Crystal record: CaPdPtGe2 (I-4m2)

The starting structure is a calculated one from the Alexandria database (agm005015799).

How was it computed?
The geometry is from PBEsol (our DFT code, 420 eV cutoff) under symmetry constraints.

Computing times, on virtual CPUs of a shared AMD EPYC server
Method | k-points | One run
PBEsol (our DFT code) | 8×8×8 | 23 s on 1 CPU
r2SCAN (our DFT code) | 8×8×8 | 49 s on 1 CPU
MS-PBEl (VASP) | 8×8×8 | not given
HSE12s+SOC (our DFT code) | 7×7×7 | 2.7 min on 12 CPUs
HSE06 (our DFT code) | 7×7×7 | 47 s on 4 CPUs
One run is the wall time to compute the 5-atom cell from scratch, at fixed geometry with those k-points, plus any analysis of its bands, orbitals and charges, which differs between methods.

PBEsol: This metal's shear constants change too much with the k-mesh or smearing to give. The plasma energy is the unscreened one, from the bands' slopes on the Fermi surface, which was sampled on a fine grid of its own, and not on the k-mesh. It is not the plasmon's energy, which is shifted by transitions between bands. Among metals that have been measured, Drude fits to optical data mostly come within 10% of such values for simple and noble metals. They are up to about 40% lower for transition metals and their compounds, and lower still for strongly correlated ones. The mean over directions is a root mean square. Spin-orbit coupling can matter with Pt: in tests on metals with 5d elements, it lowered the plasma energy by 5% typically and 17% at most. The product ρλ of resistivity and mean free path follows from the Fermi surface alone, which was sampled on a fine grid of its own, and not on the k-mesh. It assumes one mean free path λ for all electrons, and gives neither ρ nor λ by itself. The smaller it is, the less resistivity a thin film's or wire's surfaces add. As a guide to real films it is rough: among metals that have been measured, fits to resistivity against thickness match it for some, and are larger for most, at times tenfold. The mean over directions is a harmonic one. Spin-orbit coupling can matter with Pt: in tests on W and Pt, it raised ρλ by 10 to 25%.

Where are the atoms?
The crystal is tetragonal (I-4m2). Its primitive cell in extended XYZ format, in Å:
5
Lattice="0 -4.2627 0 -4.2627 0 0 2.1314 -2.1314 -5.0764" pbc="T T T"
Ca 0 0 0
Ge -2.131 -2.131 -1.249
Ge 0 -4.263 -3.828
Pd 0 -2.131 -2.538
Pt -2.131 -4.263 -2.538

What does the calculation predict?
Formation energy (eV/atom): PBEsol gives −0.759
Volume per atom (Å³): PBEsol gives 18.45
Drude plasma energy (mean over directions), in eV: PBEsol gives 5.16
Resistivity times mean free path, ρλ (mean over directions), in 10⁻¹⁶ Ω m²: PBEsol gives 11.5

It has no band gap in PBEsol. It has none in HSE12s+SOC or HSE06 either. Local-orbital BLYP in the program SIESTA disagrees on the volume per atom, giving 20.81 Å³.

What is known of its stability?
At 0 K, PBEsol finds an imaginary vibration in a supercell of 135 atoms, which may only come from too few k-points, though PBEsol in the program VASP finds no imaginary vibration at the zone centre.